Crystal record: Lu2TeS (R3m)

Lu2TeS was modelled from Sc2TeS (R3m) by replacing Sc by Lu.

The DFT code relaxed the cell in r2SCAN, with the DFT code's soft PAW datasets, plane waves to 500 eV, Gaussian smearing of 0.1 eV. A copy was also relaxed with the hybrid HSE06, PBEsol and the machine-learned potential PET-MAD-S 1.6.

Computing times, on virtual CPUs of a shared AMD EPYC server
Method | k-points | One run
r2SCAN | 11×11×11 | 2.1 min on 1 CPU
PBEsol | 11×11×11 | 76 s on 1 CPU
r2SCAN+D3(BJ)-ATM | 11×11×11 | 56 s on 1 CPU
HSE06 | 9×9×9 | 88 s on 8 CPUs
PET-MAD-S 1.6 | n/a | under 1 s on 1 CPU
One run is the wall time to compute the 4-atom cell from scratch, at fixed geometry with those k-points, plus any analysis of its bands, orbitals and charges, which differs between methods.

The formation energy's elemental references include the S8 molecule. The Fermi velocity is from interpolated bands, which at times puts it 10 to 20% too low. HSE06 tends to make a metal's bands too wide and its moments too large, so a GGA is often nearer to measurement. The density of states is a broadened average over interpolated bands, and can be 20% or more from the value at the Fermi level itself.

data_Lu2TeS
_symmetry_space_group_name_H-M 'R3m'
_symmetry_Int_Tables_number 160
_cell_length_a 3.913
_cell_length_b 3.913
_cell_length_c 20.812
_cell_angle_alpha 90
_cell_angle_beta 90
_cell_angle_gamma 120
loop_
_atom_site_label
_atom_site_fract_x
_atom_site_fract_y
_atom_site_fract_z
S1 0 0 0.3985
Lu1 0 0 0.9995
Lu2 0 0 0.8039
Te1 0 0 0.5693

Property | r2SCAN | HSE06 | PBEsol | PET-MAD-S 1.6
Formation energy (eV/atom) | −1.738 | −1.701 | −1.611 | −1.741
Volume per atom (Å³) | 23.00 | 23.13 | 22.14 | 23.10
Bulk modulus (GPa) | n/a | 85 | n/a | 83
Density of states at E_F (states/eV per atom) | 0.15 | 0.14 | 0.15 | n/a
Shear modulus (GPa) | n/a | 53 | n/a | 51
Debye temperature from elasticity (K) | n/a | 278 | n/a | 274
Highest phonon at Γ (cm⁻¹) | 301 | 302 | 314 | 293
Mean Fermi velocity (10⁵ m/s) | n/a | n/a | 3.7 | n/a

It has no band gap in r2SCAN, and the states at the Fermi level are mainly Lu d. It has none in HSE06 either.

At 0 K, r2SCAN finds no imaginary vibration at the zone centre.